Relaxed structures: Cs4BaSr3Bi4

Biaxial strain was applied to Cs4BaSr3Bi4 in the (001) plane. Positive strain is tensile. The atoms and the rest of the lattice relaxed, so that the only stress is the imposed one.

Cs4BaSr3Bi4 (I-42m), -1.6% biaxial strain in the (001) plane, relaxed in HSE06:
{"group": "I-42m", "cell": {"a": 8.174, "c": 18.345}, "sites": [["Ba", "2a", 0, 0, 0], ["Bi", "8i", 0.2443, 0.2443, 0.6008], ["Cs", "8i", 0.2438, 0.2438, 0.3147], ["Sr", "2b", 0, 0, 0.5], ["Sr", "4c", 0, 0.5, 0]]}

Cs4BaSr3Bi4 (I-42m), -1.6% biaxial strain in the (001) plane, relaxed in PBEsol:
{"group": "I-42m", "cell": {"a": 8.037, "c": 18.05}, "sites": [["Ba", "2a", 0, 0, 0], ["Bi", "8i", 0.2443, 0.2443, 0.6028], ["Cs", "8i", 0.2462, 0.2462, 0.3154], ["Sr", "2b", 0, 0, 0.5], ["Sr", "4c", 0, 0.5, 0]]}

Cs4BaSr3Bi4 (I-42m), -1.6% biaxial strain in the (001) plane, relaxed in r2SCAN:
{"group": "I-42m", "cell": {"a": 8.17, "c": 18.329}, "sites": [["Ba", "2a", 0, 0, 0], ["Bi", "8i", 0.244, 0.244, 0.6007], ["Cs", "8i", 0.2457, 0.2457, 0.3146], ["Sr", "2b", 0, 0, 0.5], ["Sr", "4c", 0, 0.5, 0]]}

Cs4BaSr3Bi4 (I-42m), -0.8% biaxial strain in the (001) plane, relaxed in HSE06:
{"group": "I-42m", "cell": {"a": 8.241, "c": 18.217}, "sites": [["Ba", "2a", 0, 0, 0], ["Bi", "8i", 0.2443, 0.2443, 0.5998], ["Cs", "8i", 0.2426, 0.2426, 0.3149], ["Sr", "2b", 0, 0, 0.5], ["Sr", "4c", 0, 0.5, 0]]}

Cs4BaSr3Bi4 (I-42m), -0.8% biaxial strain in the (001) plane, relaxed in PBEsol:
{"group": "I-42m", "cell": {"a": 8.102, "c": 17.924}, "sites": [["Ba", "2a", 0, 0, 0], ["Bi", "8i", 0.2444, 0.2444, 0.6018], ["Cs", "8i", 0.2453, 0.2453, 0.3157], ["Sr", "2b", 0, 0, 0.5], ["Sr", "4c", 0, 0.5, 0]]}

Cs4BaSr3Bi4 (I-42m), -0.8% biaxial strain in the (001) plane, relaxed in r2SCAN:
{"group": "I-42m", "cell": {"a": 8.237, "c": 18.201}, "sites": [["Ba", "2a", 0, 0, 0], ["Bi", "8i", 0.244, 0.244, 0.5998], ["Cs", "8i", 0.2448, 0.2448, 0.3148], ["Sr", "2b", 0, 0, 0.5], ["Sr", "4c", 0, 0.5, 0]]}

Cs4BaSr3Bi4 (I-42m), +0.8% biaxial strain in the (001) plane, relaxed in HSE06:
{"group": "I-42m", "cell": {"a": 8.373, "c": 17.96}, "sites": [["Ba", "2a", 0, 0, 0], ["Bi", "8i", 0.2443, 0.2443, 0.5978], ["Cs", "8i", 0.24, 0.24, 0.315], ["Sr", "2b", 0, 0, 0.5], ["Sr", "4c", 0, 0.5, 0]]}

Cs4BaSr3Bi4 (I-42m), +0.8% biaxial strain in the (001) plane, relaxed in PBEsol:
{"group": "I-42m", "cell": {"a": 8.233, "c": 17.671}, "sites": [["Ba", "2a", 0, 0, 0], ["Bi", "8i", 0.2444, 0.2444, 0.5997], ["Cs", "8i", 0.243, 0.243, 0.316], ["Sr", "2b", 0, 0, 0.5], ["Sr", "4c", 0, 0.5, 0]]}

Cs4BaSr3Bi4 (I-42m), +0.8% biaxial strain in the (001) plane, relaxed in r2SCAN:
{"group": "I-42m", "cell": {"a": 8.37, "c": 17.945}, "sites": [["Ba", "2a", 0, 0, 0], ["Bi", "8i", 0.244, 0.244, 0.5977], ["Cs", "8i", 0.2426, 0.2426, 0.3152], ["Sr", "2b", 0, 0, 0.5], ["Sr", "4c", 0, 0.5, 0]]}

Cs4BaSr3Bi4 (I-42m), +1.6% biaxial strain in the (001) plane, relaxed in HSE06:
{"group": "I-42m", "cell": {"a": 8.44, "c": 17.832}, "sites": [["Ba", "2a", 0, 0, 0], ["Bi", "8i", 0.2442, 0.2442, 0.5966], ["Cs", "8i", 0.2384, 0.2384, 0.315], ["Sr", "2b", 0, 0, 0.5], ["Sr", "4c", 0, 0.5, 0]]}

Cs4BaSr3Bi4 (I-42m), +1.6% biaxial strain in the (001) plane, relaxed in PBEsol:
{"group": "I-42m", "cell": {"a": 8.298, "c": 17.545}, "sites": [["Ba", "2a", 0, 0, 0], ["Bi", "8i", 0.2444, 0.2444, 0.5986], ["Cs", "8i", 0.2419, 0.2419, 0.3161], ["Sr", "2b", 0, 0, 0.5], ["Sr", "4c", 0, 0.5, 0]]}

Cs4BaSr3Bi4 (I-42m), +1.6% biaxial strain in the (001) plane, relaxed in r2SCAN:
{"group": "I-42m", "cell": {"a": 8.436, "c": 17.818}, "sites": [["Ba", "2a", 0, 0, 0], ["Bi", "8i", 0.244, 0.244, 0.5966], ["Cs", "8i", 0.2414, 0.2414, 0.3153], ["Sr", "2b", 0, 0, 0.5], ["Sr", "4c", 0, 0.5, 0]]}

Cs4BaSr3Bi4 (I-42m), +1.6% biaxial strain in the (001) plane, other dimensions held, relaxed in HSE06:
{"group": "I-42m", "cell": {"a": 8.44, "c": 18.09}, "sites": [["Ba", "2a", 0, 0, 0], ["Bi", "8i", 0.2442, 0.2442, 0.5965], ["Cs", "8i", 0.2377, 0.2377, 0.3147], ["Sr", "2b", 0, 0, 0.5], ["Sr", "4c", 0, 0.5, 0]]}

Cs4BaSr3Bi4 (I-42m), +1.6% biaxial strain in the (001) plane, other dimensions held, relaxed in PBEsol:
{"group": "I-42m", "cell": {"a": 8.298, "c": 17.798}, "sites": [["Ba", "2a", 0, 0, 0], ["Bi", "8i", 0.2444, 0.2444, 0.5984], ["Cs", "8i", 0.2413, 0.2413, 0.3156], ["Sr", "2b", 0, 0, 0.5], ["Sr", "4c", 0, 0.5, 0]]}

Cs4BaSr3Bi4 (I-42m), +1.6% biaxial strain in the (001) plane, other dimensions held, relaxed in r2SCAN:
{"group": "I-42m", "cell": {"a": 8.436, "c": 18.073}, "sites": [["Ba", "2a", 0, 0, 0], ["Bi", "8i", 0.244, 0.244, 0.5965], ["Cs", "8i", 0.2406, 0.2406, 0.3148], ["Sr", "2b", 0, 0, 0.5], ["Sr", "4c", 0, 0.5, 0]]}
